Tetragonal Hf5Fe4Au from first principles

Hf5Fe4Au was derived from Ti5Fe4Rh (P4/mmm) by replacing Rh by Au, then replacing Ti by Hf.

Method
The geometry is from PBEsol (420 eV cutoff) under symmetry constraints. Single-point runs followed with the hybrid HSE06. Values from the machine-learned potential MACE-MPA-0 and r2SCAN follow a separate relaxation.

Computing times, on virtual CPUs of a shared AMD EPYC server
Method | k-points | One run
PBEsol | 11×11×2 | 56 s on 1 CPU
r2SCAN | 11×11×2 | 46 s on 1 CPU
HSE06 | 10×10×2 | 54 s on 8 CPUs
MACE-MPA-0 | n/a | under 1 s on 1 CPU
One run is the wall time to compute the 10-atom cell from scratch, at fixed geometry with those k-points, plus any analysis of its bands, orbitals and charges, which differs between methods.

The properties listed below are for a state with no moment on Fe. HSE06 tends to make a metal's bands too wide and its moments too large, so a GGA is often nearer to measurement. The density of states is a broadened average over interpolated bands, and can be 20% or more from the value at the Fermi level itself.

Properties
Property | PBEsol | HSE06 | MACE-MPA-0 | r2SCAN
Formation energy (eV/atom) | −0.369 | n/a | −0.344 | −0.178
Volume per atom (Å³) | 15.68 | n/a | 16.31 | 16.05
Bulk modulus (GPa) | n/a | n/a | 139 | 174
Density of states at E_F (states/eV per atom) | 0.55 | 0.27 | n/a | 0.40
Shear modulus (GPa) | n/a | n/a | 59 | 80
Debye temperature from elasticity (K) | n/a | n/a | 276 | 319
Highest phonon at Γ (cm⁻¹) | n/a | n/a | 231 | 253

It has no band gap in PBEsol, and the states at the Fermi level are mainly Fe d and Hf d. It has none in HSE06 either.

Stability
At 0 K, r2SCAN finds no imaginary vibration at the zone centre.

Structure
data_Hf5Fe4Au
_symmetry_space_group_name_H-M 'P4/mmm'
_symmetry_Int_Tables_number 123
_cell_length_a 3.082
_cell_length_b 3.082
_cell_length_c 16.505
_cell_angle_alpha 90
_cell_angle_beta 90
_cell_angle_gamma 90
loop_
_atom_site_label
_atom_site_fract_x
_atom_site_fract_y
_atom_site_fract_z
Hf1 0 0 0
Hf2 0 0 0.1884
Hf3 0 0 0.3782
Fe1 0.5 0.5 0.0943
Fe2 0.5 0.5 0.2838
Au1 0.5 0.5 0.5